Relaxed structures: SnGeSi

One point defect at a time was put into SnGeSi: Ge-on-Si antisite (next to 3 Ge and 1 Sn); Ge vacancy (next to 4 Si); O interstitial. The perfect cell has 24 atoms. Its lattice was held, and the atoms relaxed.

SnGeSi (P3m1), relaxed in r2SCAN+D3(BJ):
{"group": "P3m1", "cell": {"a": 4.157, "c": 10.203}, "sites": [["Ge", "1a", 0, 0, 0.0015], ["Ge", "1c", "2/3", "1/3", 0.5822], ["Si", "1b", "1/3", "2/3", 0.6531], ["Si", "1c", "2/3", "1/3", 0.3469], ["Sn", "1a", 0, 0, 0.2588], ["Sn", "1b", "1/3", "2/3", 0.9074]]}

A neutral Ge-on-Si antisite (next to 3 Ge and 1 Sn) in SnGeSi (P3m1), 24-atom cell, relaxed in r2SCAN:
{"group": "P3m1", "cell": {"a": 8.347, "c": 10.242}, "sites": [["Ge", "1a", 0, 0, 0.0001], ["Ge", "1b", "1/3", "2/3", 0.6534], ["Ge", "1c", "2/3", "1/3", 0.5823], ["Ge", "3d", 0.1644, 0.3289, 0.5812], ["Ge", "3d", 0.5005, 0.001, 0.0023], ["Si", "1c", "2/3", "1/3", 0.3477], ["Si", "3d", 0.1662, 0.3324, 0.3463], ["Si", "3d", 0.3331, 0.1665, 0.6529], ["Sn", "1a", 0, 0, 0.257], ["Sn", "1b", "1/3", "2/3", 0.9112], ["Sn", "3d", 0.3335, 0.1667, 0.9071], ["Sn", "3d", 0.5002, 0.0005, 0.2596]]}

A neutral Ge-on-Si antisite (next to 3 Ge and 1 Sn) in SnGeSi (P3m1), 24-atom cell, relaxed in PBEsol:
{"group": "P3m1", "cell": {"a": 8.327, "c": 10.217}, "sites": [["Ge", "1a", 0, 0, 0.6526], ["Ge", "1b", "1/3", "2/3", 0.583], ["Ge", "1c", "2/3", "1/3", 0.0001], ["Ge", "3d", 0.1672, 0.3344, 0.0025], ["Ge", "3d", 0.338, 0.169, 0.5819], ["Si", "1b", "1/3", "2/3", 0.348], ["Si", "3d", 0.3344, 0.1672, 0.3466], ["Si", "3d", 0.5001, 0.0001, 0.6524], ["Sn", "1a", 0, 0, 0.9106], ["Sn", "1c", "2/3", "1/3", 0.2569], ["Sn", "3d", 0.0002, 0.5001, 0.9064], ["Sn", "3d", 0.1669, 0.3338, 0.2599]]}

A neutral Ge-on-Si antisite (next to 3 Ge and 1 Sn) in SnGeSi (P3m1), 24-atom cell, relaxed in r2SCAN+D3(BJ):
{"group": "P3m1", "cell": {"a": 8.313, "c": 10.203}, "sites": [["Ge", "1a", 0, 0, 0.6534], ["Ge", "1b", "1/3", "2/3", 0.5824], ["Ge", "1c", "2/3", "1/3", 0.0003], ["Ge", "3d", 0.1672, 0.3344, 0.0024], ["Ge", "3d", 0.3376, 0.1688, 0.5813], ["Si", "1b", "1/3", "2/3", 0.3477], ["Si", "3d", 0.3342, 0.1671, 0.3463], ["Si", "3d", 0.5001, 0.0002, 0.6529], ["Sn", "1a", 0, 0, 0.9111], ["Sn", "1c", "2/3", "1/3", 0.257], ["Sn", "3d", 0.0001, 0.5001, 0.9071], ["Sn", "3d", 0.1669, 0.3338, 0.2595]]}

A neutral Ge vacancy (next to 4 Si) in SnGeSi (P3m1), 24-atom cell, relaxed in r2SCAN:
{"group": "P3m1", "cell": {"a": 8.347, "c": 10.242}, "sites": [["Ge", "1b", "1/3", "2/3", 0.9847], ["Ge", "3d", 0.0006, 0.5003, 0.5719], ["Ge", "3d", 0.3309, 0.1655, 0.9965], ["Si", "1a", 0, 0, 0.5602], ["Si", "1c", "2/3", "1/3", 0.6439], ["Si", "3d", 0.0003, 0.5001, 0.3364], ["Si", "3d", 0.1624, 0.3248, 0.6375], ["Sn", "1b", "1/3", "2/3", 0.2457], ["Sn", "1c", "2/3", "1/3", 0.9017], ["Sn", "3d", 0.1645, 0.3291, 0.8947], ["Sn", "3d", 0.3156, 0.1578, 0.2566]]}

A neutral Ge vacancy (next to 4 Si) in SnGeSi (P3m1), 24-atom cell, relaxed in PBEsol:
{"group": "P3m1", "cell": {"a": 8.327, "c": 10.217}, "sites": [["Ge", "1b", "1/3", "2/3", 0.9836], ["Ge", "3d", 0.0003, 0.5002, 0.5702], ["Ge", "3d", 0.3296, 0.1648, 0.0009], ["Si", "1a", 0, 0, 0.5546], ["Si", "1c", "2/3", "1/3", 0.6446], ["Si", "3d", 0.1624, 0.3248, 0.6344], ["Si", "3d", 0.5016, 0.0032, 0.3335], ["Sn", "1b", "1/3", "2/3", 0.247], ["Sn", "1c", "2/3", "1/3", 0.9038], ["Sn", "3d", 0.1634, 0.3269, 0.8924], ["Sn", "3d", 0.2987, 0.1494, 0.2632]]}

A neutral Ge vacancy (next to 4 Si) in SnGeSi (P3m1), 24-atom cell, relaxed in r2SCAN+D3(BJ):
{"group": "P3m1", "cell": {"a": 8.313, "c": 10.203}, "sites": [["Ge", "1b", "1/3", "2/3", 0.9841], ["Ge", "3d", 0.0009, 0.5005, 0.5722], ["Ge", "3d", 0.3307, 0.1653, 0.997], ["Si", "1a", 0, 0, 0.5569], ["Si", "1c", "2/3", "1/3", 0.6442], ["Si", "3d", 0.0006, 0.5003, 0.3366], ["Si", "3d", 0.1622, 0.3243, 0.6373], ["Sn", "1b", "1/3", "2/3", 0.2451], ["Sn", "1c", "2/3", "1/3", 0.9022], ["Sn", "3d", 0.1644, 0.3288, 0.8944], ["Sn", "3d", 0.3146, 0.1573, 0.2574]]}

A neutral O interstitial in SnGeSi (P3m1), 24-atom cell, relaxed in r2SCAN:
25
Lattice="4.1734 7.2285 0 4.1734 -7.2285 0 0 0 -10.2423" pbc="T T T"
Ge 2.175 3.596 -10.155
Sn 4.201 -2.446 -9.318
Sn 2.11 1.146 -9.31
Sn 6.256 1.159 -9.339
Sn 4.263 4.81 -9.254
Si 4.182 -2.474 -6.701
Si 2.075 1.142 -6.716
Si 6.226 1.133 -6.749
Si 4.208 4.789 -6.67
Ge 4.123 -4.908 -6.054
Ge 2.112 -1.257 -5.95
Ge 6.288 -1.253 -5.967
Ge 4.146 2.36 -6
Si 3.941 -4.745 -3.68
Si 6.496 -0.987 -3.574
Si 3.972 2.236 -3.605
Si 2.116 -1.32 -3.55
O 4.773 -3.445 -3.206
Sn 4.227 -0.156 -2.671
Sn 0.234 0.19 -2.661
Sn 6.004 3.485 -2.686
Sn 2.461 3.932 -2.485
Ge 4.187 -0.05 -0.052
Ge 6.287 3.565 -0.057
Ge 0.02 -0.024 -0.038

A neutral O interstitial in SnGeSi (P3m1), 24-atom cell, relaxed in PBEsol:
25
Lattice="4.1635 7.2114 0 4.1635 -7.2114 0 0 0 -10.2166" pbc="T T T"
Ge 2.179 3.577 -10.126
Sn 4.2 -2.439 -9.293
Sn 2.09 1.127 -9.283
Sn 6.241 1.162 -9.304
Sn 4.265 4.786 -9.22
Si 4.175 -2.467 -6.682
Si 2.078 1.139 -6.695
Si 6.221 1.133 -6.72
Si 4.205 4.779 -6.643
Ge 4.129 -4.892 -6.04
Ge 6.276 -1.251 -5.966
Ge 4.144 2.355 -5.999
Ge 2.113 -1.251 -5.941
Si 3.928 -4.705 -3.665
Si 6.505 -0.968 -3.579
Si 3.915 2.193 -3.61
Si 2.108 -1.336 -3.541
O 4.724 -3.377 -3.163
Sn 4.224 -0.188 -2.668
Sn 0.26 0.212 -2.656
Sn 5.945 3.455 -2.689
Sn 2.46 3.934 -2.48
Ge 2.121 -3.654 -0.071
Ge 4.178 -0.044 -0.055
Ge 4.168 7.172 -0.046

A neutral O interstitial in SnGeSi (P3m1), 24-atom cell, relaxed in r2SCAN+D3(BJ):
25
Lattice="4.1567 7.1996 0 4.1567 -7.1996 0 0 0 -10.2026" pbc="T T T"
Ge 2.164 3.576 -10.117
Sn 4.185 -2.437 -9.282
Sn 2.098 1.135 -9.274
Sn 6.23 1.155 -9.302
Sn 4.246 4.785 -9.218
Si 4.166 -2.466 -6.674
Si 2.069 1.136 -6.69
Si 6.202 1.127 -6.723
Si 4.193 4.769 -6.644
Ge 4.109 -4.891 -6.03
Ge 4.13 2.35 -5.977
Ge 2.105 -1.253 -5.925
Ge 6.265 -1.249 -5.943
Si 3.926 -4.716 -3.665
Si 6.482 -0.972 -3.56
Si 3.941 2.219 -3.592
Si 2.109 -1.321 -3.533
O 4.746 -3.407 -3.198
Sn 4.213 -0.163 -2.661
Sn 5.969 3.463 -2.675
Sn 0.248 0.201 -2.647
Sn 2.451 3.924 -2.475
Ge 2.108 -3.65 -0.06
Ge 4.17 -0.05 -0.054
Ge 4.172 7.17 -0.039
